Relaxed structures: YFe4Ni8

One point defect at a time was put into YFe4Ni8: Fe-on-Ni antisite (14-fold site); O interstitial. The perfect cell has 26 atoms. Its lattice was held, and the atoms relaxed.

A neutral Fe-on-Ni antisite (14-fold site) in YFe4Ni8 (C2/m), 26-atom cell, spin-polarized, relaxed in r2SCAN:
26
Lattice="-4.1449 -4.1449 -2.3454 4.1449 -4.1449 -2.3454 4.1449 -4.1449 7.0362" pbc="T T T"
Ni 1.88 -8.299 -2.363
Ni -0.007 -6.419 -2.343
Y -4.126 -4.145 -2.345
Fe -1.1 -4.145 -2.345
Ni 1.255 -4.145 -2.345
Fe 2.065 -6.227 -1.178
Fe 2.06 -2.092 -1.17
Ni 2.937 -8.29 0
Ni 4.143 -6.033 0.001
Ni -0.007 -5.367 0.003
Ni 2.27 -4.162 0
Ni -0.019 -2.948 0.003
Fe 2.065 -10.353 1.178
Fe 2.066 -6.223 1.171
Fe 6.21 -6.212 1.175
Fe 2.059 -2.098 1.166
Ni 4.126 -9.486 2.343
Ni 4.138 -7.068 2.342
Ni -0.002 -6.402 2.344
Ni 1.184 -4.145 2.345
Y 4.136 -4.145 2.345
Ni 1.88 -8.281 2.363
Fe 6.205 -10.343 3.516
Fe 2.059 -6.192 3.525
Ni 4.138 -6.016 4.688
Ni 2.27 -4.128 4.69

A neutral Fe-on-Ni antisite (14-fold site) in YFe4Ni8 (C2/m), 26-atom cell, spin-polarized, relaxed in PBEsol (doubtful: it relaxed to a cell whose proportions differ from the given one's by over 8%):
26
Lattice="-4.0952 -4.0952 -2.3045 4.0952 -4.0952 -2.3045 4.0952 -4.0952 6.9134" pbc="T T T"
Ni 1.839 -8.196 -2.319
Ni -0.001 -6.354 -2.304
Y -4.088 -4.095 -2.304
Fe -1.122 -4.095 -2.304
Ni 1.211 -4.095 -2.304
Fe 2.049 -6.153 -1.153
Fe 2.038 -2.057 -1.144
Ni 2.889 -8.19 0
Ni 4.094 -5.918 0.001
Ni -0.005 -5.307 0
Ni 2.266 -4.107 -0.005
Ni -0.017 -2.896 -0.001
Fe 2.035 -2.067 1.148
Fe 2.049 -10.228 1.153
Fe 2.045 -6.145 1.154
Fe 6.14 -6.141 1.151
Ni 4.078 -9.389 2.306
Ni 1.839 -8.185 2.319
Ni 4.091 -6.978 2.305
Ni -0.001 -6.368 2.303
Ni 1.191 -4.095 2.304
Y 4.088 -4.095 2.304
Fe 6.134 -10.228 3.449
Fe 2.035 -6.124 3.461
Ni 4.094 -5.932 4.608
Ni 2.266 -4.084 4.614

A neutral O interstitial in YFe4Ni8 (C2/m), 26-atom cell, spin-polarized, relaxed in r2SCAN:
27
Lattice="-4.1449 -4.1449 -2.3454 4.1449 -4.1449 -2.3454 4.1449 -4.1449 7.0362" pbc="T T T"
Ni 0.006 -6.332 -2.41
Fe 2.062 -10.192 -1.18
Fe -2.036 -6.203 -1.213
Fe 2.086 -6.246 -1.19
O 1.793 -8.217 -0.83
Ni -2.298 -4.079 -0.331
Ni 4.156 -5.996 -0.067
Ni 0.058 -5.287 -0.108
Ni 2.324 -4.115 -0.073
Ni 0.059 -2.873 -0.098
Ni 3.166 -8.21 0.443
Fe 2.077 -10.308 1.206
Fe 2.093 -6.102 1.194
Ni 1.25 -4.057 2.242
Y 4.119 -12.365 2.29
Ni 0 -6.309 2.333
Ni 4.141 -9.413 2.388
Ni 1.843 -8.204 2.423
Ni 4.128 -6.986 2.394
Y 4.037 -4.053 2.451
Fe 2.074 -10.296 3.507
Fe 6.239 -10.235 3.496
Fe 2.044 -6.121 3.522
Ni 2.964 -8.206 4.616
Ni 5.362 -8.234 4.701
Ni 4.145 -5.935 4.677
Ni 2.209 -4.02 4.661

A neutral O interstitial in YFe4Ni8 (C2/m), 26-atom cell, spin-polarized, relaxed in PBEsol (doubtful: it relaxed to a cell whose proportions differ from the given one's by over 8%):
27
Lattice="-4.0952 -4.0952 -2.3045 4.0952 -4.0952 -2.3045 4.0952 -4.0952 6.9134" pbc="T T T"
Ni 0.011 -6.292 -2.359
Ni 1.211 -4.052 -2.279
Fe 2.063 -6.197 -1.153
Fe -2.01 -6.132 -1.197
Fe 2.034 -10.047 -1.146
O 1.805 -8.118 -0.84
Ni -2.247 -4.028 -0.352
Ni 4.11 -5.869 -0.062
Ni 0.055 -5.241 -0.09
Ni 2.307 -4.072 -0.071
Ni 0.061 -2.833 -0.085
Ni 3.12 -8.115 0.447
Fe 2.052 -10.185 1.191
Fe 2.064 -6.033 1.182
Ni 1.245 -3.99 2.214
Y 4.066 -12.217 2.261
Ni 4.089 -9.308 2.349
Ni -0.004 -6.271 2.291
Ni 1.746 -8.107 2.373
Ni 4.07 -6.888 2.357
Y 3.984 -4.009 2.384
Fe 2.05 -10.173 3.449
Fe 6.164 -10.101 3.43
Fe 2.015 -6.045 3.462
Ni 2.935 -8.105 4.486
Ni 4.092 -5.843 4.599
Ni 2.198 -3.965 4.575
